Relaxed structures: In2SbSe

Films of In2SbSe with (110) faces were cut to different thicknesses. Each has the bulk's composition, and bare surfaces. Indices refer to the conventional cell of the ordered crystal (P4/mmm). On the cubic axes of the simpler crystal in which Se and Sb aren't told apart, (110) is of the type {100}. The in-plane lattice was held at the bulk's, and all atoms relaxed.

The (110) surface of In2SbSe (P4/mmm), 5.9 Å film, relaxed in r2SCAN:
8
Lattice="5.8925 0 0 0 5.9974 0 0 0 15.9631" pbc="T T F"
Sb 2.946 2.999 6.101
Se 0 0 6.503
In 0 2.999 6.703
In 2.946 0 6.895
In 2.946 2.999 9.068
In 0 0 9.26
Se 0 2.999 9.46
Sb 2.946 0 9.862

The (110) surface of In2SbSe (P4/mmm), 5.9 Å film, relaxed in PBEsol:
8
Lattice="5.8513 0 0 0 5.9424 0 0 0 15.9631" pbc="T T F"
Sb 2.926 2.971 6.095
Se 0 0 6.483
In 0 2.971 6.735
In 2.926 0 6.919
In 2.926 2.971 9.044
In 0 0 9.228
Se 0 2.971 9.48
Sb 2.926 0 9.868

The (110) surface of In2SbSe (P4/mmm), 8.9 Å film, relaxed in r2SCAN:
12
Lattice="5.8925 0 0 0 5.9974 0 0 0 18.9263" pbc="T T F"
Sb 2.946 2.999 6.393
In 2.946 0 6.521
Se 0 0 6.64
In 0 2.999 6.613
In 0 0 9.463
Sb 2.946 0 9.463
Se 0 2.999 9.463
In 2.946 2.999 9.463
Se 0 0 12.286
In 0 2.999 12.313
In 2.946 0 12.406
Sb 2.946 2.999 12.534

The (110) surface of In2SbSe (P4/mmm), 8.9 Å film, relaxed in PBEsol:
12
Lattice="5.8513 0 0 0 5.9424 0 0 0 18.9263" pbc="T T F"
Sb 2.926 2.971 6.423
In 2.926 0 6.531
Se 0 0 6.636
In 0 2.971 6.638
In 0 0 9.463
Sb 2.926 0 9.463
Se 0 2.971 9.463
In 2.926 2.971 9.463
Se 0 0 12.291
In 0 2.971 12.288
In 2.926 0 12.395
Sb 2.926 2.971 12.504

The (110) surface of In2SbSe (P4/mmm), 11.9 Å film, relaxed in r2SCAN:
16
Lattice="5.8925 0 0 0 5.9974 0 0 0 21.8894" pbc="T T F"
Sb 2.946 2.999 6.155
Se 0 0 6.518
In 2.946 0 6.615
In 0 2.999 6.642
In 2.946 2.999 9.155
In 0 0 9.33
Se 0 2.999 9.41
Sb 2.946 0 9.618
Sb 2.946 2.999 12.272
Se 0 0 12.48
In 0 2.999 12.56
In 2.946 0 12.734
In 0 0 15.248
In 2.946 2.999 15.274
Se 0 2.999 15.372
Sb 2.946 0 15.735

The (110) surface of In2SbSe (P4/mmm), 11.9 Å film, relaxed in PBEsol:
16
Lattice="5.8513 0 0 0 5.9424 0 0 0 21.8894" pbc="T T F"
Sb 2.926 2.971 6.142
Se 0 0 6.535
In 2.926 0 6.667
In 0 2.971 6.702
In 2.926 2.971 9.119
In 0 0 9.335
Se 0 2.971 9.454
Sb 2.926 0 9.672
Sb 2.926 2.971 12.217
Se 0 0 12.436
In 0 2.971 12.554
In 2.926 0 12.771
In 0 0 15.187
In 2.926 2.971 15.222
Se 0 2.971 15.355
Sb 2.926 0 15.747

The (110) surface of In2SbSe (P4/mmm), 14.8 Å film, relaxed in r2SCAN:
20
Lattice="5.8925 0 0 0 5.9974 0 0 0 24.8526" pbc="T T F"
Sb 2.946 2.999 6.194
In 2.946 0 6.51
Se 0 0 6.583
In 0 2.999 6.655
In 2.946 2.999 9.231
In 0 0 9.407
Sb 2.946 0 9.508
Se 0 2.999 9.453
Se 0 0 12.426
In 2.946 0 12.426
In 0 2.999 12.426
Sb 2.946 2.999 12.426
Sb 2.946 0 15.344
In 0 0 15.446
Se 0 2.999 15.4
In 2.946 2.999 15.622
In 0 2.999 18.198
Se 0 0 18.269
In 2.946 0 18.342
Sb 2.946 2.999 18.658

The (110) surface of In2SbSe (P4/mmm), 14.8 Å film, relaxed in PBEsol:
20
Lattice="5.8513 0 0 0 5.9424 0 0 0 24.8526" pbc="T T F"
Sb 2.926 2.971 6.236
In 2.926 0 6.55
Se 0 0 6.62
In 0 2.971 6.711
In 2.926 2.971 9.248
In 0 0 9.437
Sb 2.926 0 9.533
Se 0 2.971 9.49
Se 0 0 12.426
In 2.926 0 12.426
In 0 2.971 12.426
Sb 2.926 2.971 12.426
Sb 2.926 0 15.32
In 0 0 15.416
Se 0 2.971 15.362
In 2.926 2.971 15.605
In 0 2.971 18.141
Se 0 0 18.233
In 2.926 0 18.303
Sb 2.926 2.971 18.616
